Relaxed structures: Ga5Al2P5As2

One point defect at a time was put into Ga5Al2P5As2: P vacancy (site 1 of 5); P vacancy (site 4 of 5); Ga vacancy (site 5 of 5). The perfect cell has 28 atoms. Its lattice was held, and the atoms relaxed.

Ga5Al2P5As2 (Cm), relaxed in r2SCAN (our DFT code):
{"group": "Cm", "cell": {"a": 12.94, "b": 3.903, "c": 11.703, "beta": 95.74}, "sites": [["Al", "2a", 0.0691, 0.5, 0.2862], ["Al", "2a", 0.498, 0.5, 0.992], ["As", "2a", 0.1072, 0, 0.1747], ["As", "2a", 0.1787, 0.5, 0.4681], ["Ga", "2a", 0.1416, 0, 0.5804], ["Ga", "2a", 0.2141, 0.5, 0.859], ["Ga", "2a", 0.2906, 0, 0.1418], ["Ga", "2a", 0.3605, 0.5, 0.4285], ["Ga", "2a", 0.4263, 0, 0.7124], ["P", "2a", 0.0348, 0.5, 0.8881], ["P", "2a", 0.2504, 0, 0.7546], ["P", "2a", 0.3228, 0.5, 0.0348], ["P", "2a", 0.393, 0, 0.3217], ["P", "2a", 0.4629, 0.5, 0.6079]]}

Ga5Al2P5As2 (Cm), relaxed in PBEsol (our DFT code):
{"group": "Cm", "cell": {"a": 12.911, "b": 3.895, "c": 11.684, "beta": 95.76}, "sites": [["Al", "2a", 0.069, 0.5, 0.2863], ["Al", "2a", 0.4978, 0.5, 0.9915], ["As", "2a", 0.1074, 0, 0.1743], ["As", "2a", 0.1788, 0.5, 0.4686], ["Ga", "2a", 0.1416, 0, 0.581], ["Ga", "2a", 0.2142, 0.5, 0.8592], ["Ga", "2a", 0.291, 0, 0.1418], ["Ga", "2a", 0.3606, 0.5, 0.4284], ["Ga", "2a", 0.4261, 0, 0.712], ["P", "2a", 0.0348, 0.5, 0.8874], ["P", "2a", 0.2506, 0, 0.755], ["P", "2a", 0.3227, 0.5, 0.0349], ["P", "2a", 0.3927, 0, 0.3218], ["P", "2a", 0.4627, 0.5, 0.6078]]}

Ga5Al2P5As2 (Cm), relaxed in LDA (GPAW):
{"group": "Cm", "cell": {"a": 12.871, "b": 3.885, "c": 11.648, "beta": 95.71}, "sites": [["Al", "2a", 0.0691, 0.5, 0.2858], ["Al", "2a", 0.4979, 0.5, 0.992], ["As", "2a", 0.107, 0, 0.1745], ["As", "2a", 0.1786, 0.5, 0.4675], ["Ga", "2a", 0.1418, 0, 0.5799], ["Ga", "2a", 0.2139, 0.5, 0.8593], ["Ga", "2a", 0.2905, 0, 0.1419], ["Ga", "2a", 0.3604, 0.5, 0.4283], ["Ga", "2a", 0.4264, 0, 0.7126], ["P", "2a", 0.0345, 0.5, 0.8889], ["P", "2a", 0.2503, 0, 0.7547], ["P", "2a", 0.3232, 0.5, 0.0349], ["P", "2a", 0.3934, 0, 0.3216], ["P", "2a", 0.4629, 0.5, 0.6079]]}

A neutral P vacancy (site 1 of 5) in Ga5Al2P5As2 (Cm), 28-atom cell, relaxed in r2SCAN (our DFT code):
27
Lattice="-6.4702 1.9513 -0.0019 0 7.8052 0 1.173 -3.9026 -11.6437" pbc="T T T"
Al 1.166 0.021 -11.599
Al -5.251 5.841 -11.597
P 0.592 -1.955 -10.391
P 0.594 1.961 -10.345
Ga -1.758 -1.959 -9.993
Ga -1.764 1.945 -9.973
P -2.407 -0.012 -8.792
P -2.392 3.901 -8.774
Ga -4.753 -0.012 -8.294
Ga -4.72 3.911 -8.253
P -5.345 1.941 -7.075
P -5.344 5.859 -7.026
Ga -1.217 -0.011 -6.745
Ga -1.263 3.891 -6.69
As -1.939 1.895 -5.399
As -1.823 5.883 -5.383
Ga -4.422 1.794 -4.86
Ga -4.325 6.003 -4.827
P -4.743 3.903 -3.773
Al -0.048 5.871 -3.636
Al -0.584 1.992 -3.347
As -1.034 -0.084 -2.161
As -1.065 4.044 -2.153
Ga -3.504 3.943 -1.767
Ga -3.315 7.752 -1.382
P -4.073 1.972 -0.469
P -4.135 5.812 -0.409

A neutral P vacancy (site 1 of 5) in Ga5Al2P5As2 (Cm), 28-atom cell, relaxed in PBEsol (our DFT code):
27
Lattice="-6.4553 1.9475 -0.0002 0.0001 7.7903 0 1.1733 -3.8951 -11.6251" pbc="T T T"
Al 1.161 0.022 -11.576
Al -5.244 5.829 -11.58
P 0.587 -1.953 -10.37
P 0.596 1.959 -10.314
Ga -1.76 -1.961 -9.987
Ga -1.759 1.943 -9.958
P -2.406 -0.015 -8.784
P -2.385 3.894 -8.757
Ga -4.743 -0.014 -8.276
Ga -4.704 3.908 -8.224
P -5.331 1.936 -7.057
P -5.325 5.853 -6.992
Ga -1.214 -0.016 -6.74
Ga -1.258 3.884 -6.674
As -1.942 1.887 -5.391
As -1.806 5.873 -5.357
Ga -4.415 1.779 -4.842
Ga -4.299 6.006 -4.796
P -4.727 3.895 -3.771
Al 0.009 5.869 -3.634
Al -0.582 1.995 -3.337
As -1.033 -0.095 -2.173
As -1.059 4.061 -2.156
Ga -3.499 3.934 -1.762
Ga -3.335 7.726 -1.429
P -4.067 1.963 -0.481
P -4.129 5.796 -0.406

A neutral P vacancy (site 4 of 5) in Ga5Al2P5As2 (Cm), 28-atom cell, relaxed in r2SCAN (our DFT code):
27
Lattice="-6.4702 1.9513 -0.0019 0 7.8052 0 1.173 -3.9026 -11.6437" pbc="T T T"
Al 0.994 -3.475 -11.108
P 0.567 2.091 -10.272
Ga -1.528 -2.12 -10.188
Ga -1.777 1.889 -9.931
P -2.211 -0.181 -8.887
P -2.341 3.873 -8.775
Ga -4.627 -0.23 -8.625
Ga -4.665 3.822 -8.254
P -5.226 1.763 -7.229
P -5.264 5.806 -7.103
Ga -1.097 -0.075 -6.804
Ga -1.138 3.87 -6.734
As -1.742 1.88 -5.467
As -1.76 5.845 -5.404
Ga -4.165 1.869 -5.075
Ga -4.176 5.847 -4.995
P -4.718 3.855 -3.796
P -4.745 7.795 -3.732
Al -0.56 1.92 -3.319
Al -0.593 5.949 -3.242
As -1.248 3.904 -2.034
As -1.186 0.1 -1.824
Ga -3.689 3.872 -1.641
Ga -3.645 7.911 -1.629
P -4.121 5.872 -0.392
P -4.302 2.007 -0.323
Al -6.377 6.296 -0.101

A neutral P vacancy (site 4 of 5) in Ga5Al2P5As2 (Cm), 28-atom cell, relaxed in PBEsol (our DFT code):
27
Lattice="-6.4553 1.9475 -0.0002 0.0001 7.7903 0 1.1733 -3.8951 -11.6251" pbc="T T T"
Al 0.993 -3.43 -11.069
P 0.573 2.104 -10.258
Ga -1.505 -2.113 -10.187
Ga -1.764 1.888 -9.916
P -2.2 -0.186 -8.885
P -2.33 3.876 -8.77
Ga -4.609 -0.22 -8.618
Ga -4.651 3.82 -8.244
P -5.208 1.756 -7.227
P -5.247 5.804 -7.098
Ga -1.091 -0.078 -6.802
Ga -1.132 3.866 -6.729
As -1.737 1.873 -5.467
As -1.751 5.834 -5.391
Ga -4.158 1.861 -5.071
Ga -4.167 5.837 -4.987
P -4.704 3.843 -3.798
P -4.732 7.778 -3.724
Al -0.559 1.904 -3.314
Al -0.59 5.939 -3.218
As -1.251 3.884 -2.027
As -1.183 0.1 -1.792
Ga -3.689 3.857 -1.639
Ga -3.648 7.895 -1.617
P -4.107 5.855 -0.39
P -4.308 2.002 -0.314
Al -6.372 6.25 -0.071

A neutral Ga vacancy (site 5 of 5) in Ga5Al2P5As2 (Cm), 28-atom cell, relaxed in r2SCAN (our DFT code):
27
Lattice="-6.4702 1.9513 -0.0019 0 7.8052 0 1.173 -3.9026 -11.6437" pbc="T T T"
Al -5.305 -1.886 -11.488
Al -5.303 1.908 -11.508
P 0.608 1.957 -10.356
P 0.48 -1.931 -10.277
Ga -1.734 1.941 -10.061
P -2.319 0.018 -8.849
P -2.346 3.84 -8.825
Ga -4.652 -0.002 -8.364
Ga -4.653 3.897 -8.315
P -5.264 1.94 -7.089
P -5.247 5.857 -7.095
Ga -1.144 -0.009 -6.818
Ga -1.13 3.908 -6.826
As -1.754 1.951 -5.466
As -1.752 5.849 -5.467
Ga -4.159 1.952 -4.994
Ga -4.154 5.85 -4.986
P -4.703 3.894 -3.737
P -4.701 7.81 -3.74
Al -0.558 1.95 -3.317
Al -0.56 5.86 -3.319
As -1.2 0.005 -2.014
As -1.187 3.904 -2.021
Ga -3.602 3.862 -1.601
Ga -3.633 7.859 -1.59
P -4.155 5.851 -0.425
P -4.156 1.969 -0.309

A neutral Ga vacancy (site 5 of 5) in Ga5Al2P5As2 (Cm), 28-atom cell, relaxed in PBEsol (our DFT code):
27
Lattice="-6.4553 1.9475 -0.0002 0.0001 7.7903 0 1.1733 -3.8951 -11.6251" pbc="T T T"
Al 1.147 -0.053 -11.464
Al 1.149 -3.815 -11.447
P 0.594 1.957 -10.325
P 0.403 -1.928 -10.213
Ga -1.752 1.936 -9.988
P -2.276 -0.109 -8.933
P -2.301 3.947 -8.886
Ga -4.603 -0.021 -8.366
Ga -4.604 3.904 -8.31
P -5.217 1.931 -7.102
P -5.223 5.848 -7.077
Ga -1.124 -0.034 -6.872
Ga -1.125 3.912 -6.854
As -1.745 1.933 -5.516
As -1.736 5.84 -5.466
Ga -4.145 1.944 -4.99
Ga -4.138 5.845 -4.963
P -4.686 3.881 -3.723
P -4.684 7.803 -3.71
Al -0.565 1.943 -3.34
Al -0.561 5.852 -3.305
As -1.213 0.015 -1.997
As -1.197 3.887 -2.013
Ga -3.612 3.851 -1.571
Ga -3.644 7.861 -1.542
P -4.156 5.84 -0.395
P -4.132 1.984 -0.209

A neutral Ga vacancy (site 5 of 5) in Ga5Al2P5As2 (Cm), 28-atom cell, relaxed in LDA (GPAW):
27
Lattice="-6.4355 1.9423 -0.0029 0 7.769 0 1.1649 -3.8845 -11.5896" pbc="T T T"
Al 1.134 -3.806 -11.415
Al 1.129 -0.052 -11.434
P 0.587 1.952 -10.307
P 0.388 -1.923 -10.191
Ga -1.757 1.929 -9.948
P -2.262 -0.149 -8.935
P -2.283 3.97 -8.879
Ga -4.586 -0.028 -8.351
Ga -4.587 3.898 -8.297
P -5.195 1.924 -7.092
P -5.21 5.832 -7.055
Ga -1.124 -0.044 -6.857
Ga -1.131 3.903 -6.828
As -1.739 1.921 -5.505
As -1.729 5.825 -5.441
Ga -4.129 1.937 -4.977
Ga -4.122 5.831 -4.942
P -4.682 3.868 -3.708
P -4.68 7.786 -3.689
Al -0.57 1.937 -3.335
Al -0.565 5.838 -3.288
As -1.207 0.019 -1.991
As -1.194 3.874 -2.012
Ga -3.599 3.842 -1.562
Ga -3.627 7.847 -1.526
P -4.156 5.827 -0.388
P -4.122 1.988 -0.175
